Relaxed structures: Mo2C

In Mo2C, one C atom in 9 (site 1 of 2) was replaced by B, N or Si. All runs used one cell of 27 atoms, in which the atoms and the lattice relaxed.

Mo2C (P-31m), relaxed in HSE06:
{"group": "P-31m", "cell": {"a": 5.178, "c": 4.723}, "sites": [["C", "1a", 0, 0, 0], ["C", "2d", "1/3", "2/3", 0.5], ["Mo", "6k", 0, 0.3331, 0.2489]]}

Mo2C (P-31m), relaxed in HISS:
{"group": "P-31m", "cell": {"a": 5.16, "c": 4.701}, "sites": [["C", "1a", 0, 0, 0], ["C", "2d", "1/3", "2/3", 0.5], ["Mo", "6k", 0, 0.3335, 0.2487]]}

B substituting for C (site 1 of 2) in Mo2C (P-31m), 1 in 9, relaxed in r2SCAN:
{"group": "R-3m", "cell": {"a": 9.065, "c": 14.242}, "sites": [["B", "3a", 0, 0, 0], ["C", "6c", 0, 0, 0.3329], ["C", "18g", 0, 0.3312, 0.5], ["Mo", "18h", 0.1071, 0.5535, 0.5832], ["Mo", "18h", 0.11, 0.555, 0.2517], ["Mo", "18h", 0.1105, 0.5552, 0.9169]]}

B substituting for C (site 1 of 2) in Mo2C (P-31m), 1 in 9, relaxed in PBEsol:
{"group": "R-3m", "cell": {"a": 9.004, "c": 14.189}, "sites": [["B", "3a", 0, 0, 0], ["C", "6c", 0, 0, 0.333], ["C", "18g", 0, 0.3314, 0.5], ["Mo", "18h", 0.107, 0.5535, 0.5831], ["Mo", "18h", 0.1105, 0.5552, 0.2514], ["Mo", "18h", 0.1109, 0.5555, 0.9167]]}

B substituting for C (site 1 of 2) in Mo2C (P-31m), 1 in 9, relaxed in HSE06:
{"group": "R-3m", "cell": {"a": 9.007, "c": 14.137}, "sites": [["B", "3a", 0, 0, 0], ["C", "6c", 0, 0, 0.3329], ["C", "18g", 0, 0.3311, 0.5], ["Mo", "18h", 0.1071, 0.5536, 0.5829], ["Mo", "18h", 0.1101, 0.555, 0.2516], ["Mo", "18h", 0.1105, 0.5552, 0.9167]]}

B substituting for C (site 1 of 2) in Mo2C (P-31m), 1 in 9, relaxed in HISS:
{"group": "R-3m", "cell": {"a": 8.978, "c": 14.065}, "sites": [["B", "3a", 0, 0, 0], ["C", "6c", 0, 0, 0.3327], ["C", "18g", 0, 0.3308, 0.5], ["Mo", "18h", 0.1072, 0.5536, 0.5828], ["Mo", "18h", 0.1097, 0.5549, 0.2518], ["Mo", "18h", 0.11, 0.555, 0.9167]]}

N substituting for C (site 1 of 2) in Mo2C (P-31m), 1 in 9, relaxed in r2SCAN:
{"group": "R-3m", "cell": {"a": 9.019, "c": 14.268}, "sites": [["C", "6c", 0, 0, 0.3343], ["C", "18g", 0, 0.3356, 0.5], ["Mo", "18h", 0.1106, 0.2212, 0.2512], ["Mo", "18h", 0.1108, 0.2215, 0.5826], ["Mo", "18h", 0.1109, 0.2218, 0.9175], ["N", "3a", 0, 0, 0]]}

N substituting for C (site 1 of 2) in Mo2C (P-31m), 1 in 9, relaxed in PBEsol:
{"group": "R-3m", "cell": {"a": 8.957, "c": 14.209}, "sites": [["C", "6c", 0, 0, 0.334], ["C", "18g", 0, 0.3352, 0.5], ["Mo", "18h", 0.1105, 0.221, 0.9173], ["Mo", "18h", 0.1106, 0.2213, 0.2509], ["Mo", "18h", 0.1107, 0.2215, 0.5828], ["N", "3a", 0, 0, 0]]}

N substituting for C (site 1 of 2) in Mo2C (P-31m), 1 in 9, relaxed in HSE06:
{"group": "R-3m", "cell": {"a": 8.952, "c": 14.178}, "sites": [["C", "6c", 0, 0, 0.3345], ["C", "18g", 0, 0.336, 0.5], ["Mo", "18h", 0.1102, 0.2205, 0.251], ["Mo", "18h", 0.1106, 0.2212, 0.5821], ["Mo", "18h", 0.111, 0.2219, 0.9176], ["N", "3a", 0, 0, 0]]}

N substituting for C (site 1 of 2) in Mo2C (P-31m), 1 in 9, relaxed in HISS:
{"group": "R-3m", "cell": {"a": 8.93, "c": 14.098}, "sites": [["C", "6c", 0, 0, 0.3351], ["C", "18g", 0, 0.3368, 0.5], ["Mo", "18h", 0.1098, 0.5549, 0.5848], ["Mo", "18h", 0.11, 0.22, 0.2511], ["Mo", "18h", 0.1106, 0.2212, 0.5815], ["N", "3a", 0, 0, 0]]}

Si substituting for C (site 1 of 2) in Mo2C (P-31m), 1 in 9, relaxed in r2SCAN:
{"group": "R3m", "cell": {"a": 9.265, "c": 14.008}, "sites": [["C", "3a", 0, 0, 0.3355], ["C", "3a", 0, 0, 0.6722], ["C", "18c", 0.0001, 0.332, 0.4995], ["Mo", "9b", 0.0488, 0.5244, 0.5924], ["Mo", "9b", 0.1079, 0.554, 0.2553], ["Mo", "9b", 0.1098, 0.2197, 0.2508], ["Mo", "9b", 0.2158, 0.1079, 0.4212], ["Mo", "9b", 0.2171, 0.1086, 0.0809], ["Mo", "9b", 0.2201, 0.4402, 0.4185], ["Si", "3a", 0, 0, 0.9458]]}

Si substituting for C (site 1 of 2) in Mo2C (P-31m), 1 in 9, relaxed in PBEsol:
{"group": "R3m", "cell": {"a": 9.22, "c": 13.885}, "sites": [["C", "3a", 0, 0, 0.336], ["C", "3a", 0, 0, 0.6713], ["C", "18c", 0.0021, 0.3335, 0.166], ["Mo", "9b", 0.0484, 0.5242, 0.5921], ["Mo", "9b", 0.1079, 0.5539, 0.2556], ["Mo", "9b", 0.1098, 0.2195, 0.251], ["Mo", "9b", 0.2156, 0.1078, 0.4218], ["Mo", "9b", 0.2158, 0.1079, 0.0798], ["Mo", "9b", 0.222, 0.4441, 0.4216], ["Si", "3a", 0, 0, 0.9388]]}

Si substituting for C (site 1 of 2) in Mo2C (P-31m), 1 in 9, relaxed in HSE06:
{"group": "R3m", "cell": {"a": 9.21, "c": 13.889}, "sites": [["C", "3a", 0, 0, 0.3353], ["C", "3a", 0, 0, 0.6713], ["C", "18c", 0, 0.332, 0.4997], ["Mo", "9b", 0.0489, 0.5245, 0.5926], ["Mo", "9b", 0.1066, 0.5533, 0.2555], ["Mo", "9b", 0.1097, 0.2195, 0.2503], ["Mo", "9b", 0.2158, 0.1079, 0.4212], ["Mo", "9b", 0.2178, 0.1089, 0.0809], ["Mo", "9b", 0.2208, 0.4416, 0.419], ["Si", "3a", 0, 0, 0.945]]}

Si substituting for C (site 1 of 2) in Mo2C (P-31m), 1 in 9, relaxed in HISS:
{"group": "R3m", "cell": {"a": 9.175, "c": 13.847}, "sites": [["C", "3a", 0, 0, 0.3353], ["C", "3a", 0, 0, 0.6718], ["C", "18c", 0.0008, 0.3324, 0.5002], ["Mo", "9b", 0.0491, 0.5246, 0.5933], ["Mo", "9b", 0.1065, 0.5532, 0.2558], ["Mo", "9b", 0.1098, 0.2196, 0.2507], ["Mo", "9b", 0.2155, 0.1077, 0.4219], ["Mo", "9b", 0.2181, 0.1091, 0.0817], ["Mo", "9b", 0.2202, 0.4404, 0.4186], ["Si", "3a", 0, 0, 0.9468]]}
